Computed properties of PbMg3Se2Te2 (R3m)

This crystal was derived from PbCd3Se2Te2 (R3m; itself made from CdSe by substitution) by replacing Cd by Mg.

The geometry is from PBE (VASP, 450 eV cutoff) under symmetry constraints. Single-point runs followed with r2SCAN (VASP). Values from the machine-learned potential PET-MAD-S 1.6 follow a separate relaxation.

Computing times, on virtual CPUs of a shared server
Method | k-points | One run
PBE (VASP) | 10×10×10 | 5.9 min on 1 CPU
r2SCAN (VASP) | 10×10×10 | 6.2 min on 2 CPUs
PET-MAD-S 1.6 | n/a | under 1 s on 1 CPU
One run is the wall time to compute the 8-atom cell from scratch, at fixed geometry with those k-points, plus any analysis of its bands, orbitals and charges, which differs between methods.

Spin-orbit coupling is left out of the properties listed below, though the crystal holds Pb and Te.

Band gap (eV): PBE gives 0.64, r2SCAN gives 1.08
Formation energy (eV/atom): PBE gives −0.850, PET-MAD-S 1.6 gives −1.027
Volume per atom (Å³): PBE gives 25.88, PET-MAD-S 1.6 gives 25.51
Bulk modulus (GPa): PET-MAD-S 1.6 gives 51
Harmonic-mean electron mass (m_e): PBE gives 0.240, r2SCAN gives 0.258
Harmonic-mean hole mass (m_e): PBE gives 0.36, r2SCAN gives 0.42

In PBE the gap is indirect; the valence edge is mainly Se p and Te p; the conduction edge is mainly Mg s and Pb p. Local-orbital PBE in the program CP2K has no result, as it failed a test of convergence.

At 0 K, PET-MAD-S 1.6 finds no imaginary vibration in a supercell of 32 atoms.

The crystal is trigonal (R3m). Its primitive cell in extended XYZ format, in Å:
8
Lattice="2.0803 3.6032 0 -2.0803 3.6032 0 0 -2.4021 13.8087" pbc="T T T"
Se 0 4.804 8.7
Se 0 2.402 1.373
Mg 0 4.804 13.771
Mg 0 0 10.277
Mg 0 2.402 7.211
Te 0 2.402 11.98
Te 0 0 5.475
Pb 0 4.804 3.351

Mg has 3 Se at 2.79 to 2.87 and 3 Te at 2.94 to 3.00 Å.